Relaxed structures: VMoCl6

Biaxial strain was applied to VMoCl6 in the (10-10) plane. Positive strain is tensile. The atoms and the rest of the lattice relaxed, so that the only stress is the imposed one.

VMoCl6 (P-31m), -2% biaxial strain in the (10-10) plane, spin-polarized, relaxed in rVV10:
{"group": "C2/m", "cell": {"a": 5.984, "b": 10.696, "c": 5.724, "beta": 90.0}, "sites": [["Cl", "4i", 0.176, 0.5, 0.7444], ["Cl", "8j", 0.1608, 0.1582, 0.7449], ["Mo", "2a", 0, 0, 0], ["V", "2c", 0, 0, 0.5]]}

VMoCl6 (P-31m), -1% biaxial strain in the (10-10) plane, spin-polarized, relaxed in rVV10:
{"group": "C2/m", "cell": {"a": 6.045, "b": 10.633, "c": 5.782, "beta": 90.0}, "sites": [["Cl", "4i", 0.1798, 0.5, 0.7449], ["Cl", "8j", 0.1596, 0.1582, 0.7452], ["Mo", "2a", 0, 0, 0], ["V", "2c", 0, 0, 0.5]]}

VMoCl6 (P-31m), +1% biaxial strain in the (10-10) plane, spin-polarized, relaxed in rVV10:
{"group": "C2/m", "cell": {"a": 6.167, "b": 10.528, "c": 5.899, "beta": 90.0}, "sites": [["Cl", "4i", 0.1875, 0.5, 0.2547], ["Cl", "8j", 0.1566, 0.1583, 0.255], ["Mo", "2a", 0, 0, 0], ["V", "2c", 0, 0, 0.5]]}

VMoCl6 (P-31m), +2% biaxial strain in the (10-10) plane, spin-polarized, relaxed in rVV10:
{"group": "C2/m", "cell": {"a": 6.228, "b": 10.489, "c": 5.957, "beta": 90.0}, "sites": [["Cl", "4i", 0.191, 0.5, 0.2542], ["Cl", "8j", 0.1551, 0.1582, 0.2545], ["Mo", "2a", 0, 0, 0], ["V", "2c", 0, 0, 0.5]]}

VMoCl6 (P-31m), +2% biaxial strain in the (10-10) plane, other dimensions held, spin-polarized, relaxed in rVV10:
{"group": "C2/m", "cell": {"a": 6.228, "b": 10.576, "c": 5.957, "beta": 90.0}, "sites": [["Cl", "4i", 0.191, 0.5, 0.2542], ["Cl", "8j", 0.1549, 0.1571, 0.2544], ["Mo", "2a", 0, 0, 0], ["V", "2c", 0, 0, 0.5]]}
